Computed properties of Sb3Te3O (P63/m)

This crystal was derived from Bi3Se3O (P63/m) by replacing Bi by Sb, then replacing Se by Te.

VASP relaxed the cell in r2SCAN, with PBE PAW potentials (O, Sb, Te), a 520 eV cutoff, Gaussian smearing of 0.1 eV. That geometry also served for the hybrid HSE06 (VASP). A copy was also relaxed with PBEsol (VASP) and the machine-learned potential MACE-MPA-0.

Computing times, on virtual CPUs of a shared Intel Xeon server
Method | k-points | One run
r2SCAN (VASP) | 5×5×6 | not given
r2SCAN (GPAW) | 5×5×6 | 32 min on 8 CPUs
PBEsol (VASP) | 5×5×6 | not given
MS2 (VASP) | 5×5×6 | not given
HSE06 (VASP) | 6×6×6 | not given
MACE-MPA-0 | n/a | under 1 s on 1 CPU
One run is the wall time to compute the 14-atom cell from scratch, at fixed geometry with those k-points, plus any analysis of its bands, orbitals and charges, which differs between methods. HSE06 (VASP) takes its exact exchange from every second k-point along each axis.

HSE06 tends to make a metal's bands too wide and its moments too large, so a GGA is often nearer to measurement. The density of states is a broadened average over interpolated bands, and can be 20% or more from the value at the Fermi level itself.

The crystal is hexagonal, P63/m (No. 176), with a = 8.844 Å, c = 6.344 Å. Its sites are O 2c (1/3, 2/3, 1/4); Te 6h (0.3828, 0.2996, 1/4); Sb 6h (0.1130, 0.4083, 1/4).

Property | r2SCAN | HSE06 | PBEsol | MACE-MPA-0
Formation energy (eV/atom) | −0.298 | n/a | −0.299 | −0.351
Volume per atom (Å³) | 30.70 | n/a | 29.55 | 30.90
Bulk modulus (GPa) | n/a | n/a | n/a | 36
Density of states within 0.4 eV of E_F (states/eV per atom) | 0.30 | 0.25 | 0.35 | n/a

It has no band gap in r2SCAN, and the states at the Fermi level are mainly Sb p and Te p. It has none in HSE06 either. With 6×6×8 k-points in place of 5×5×6, r2SCAN gives a density of states within 0.4 eV of E_F of 0.25 states/eV per atom.

At 0 K, MACE-MPA-0 finds it unstable, with imaginary vibration at the zone centre (down to 25i cm⁻¹).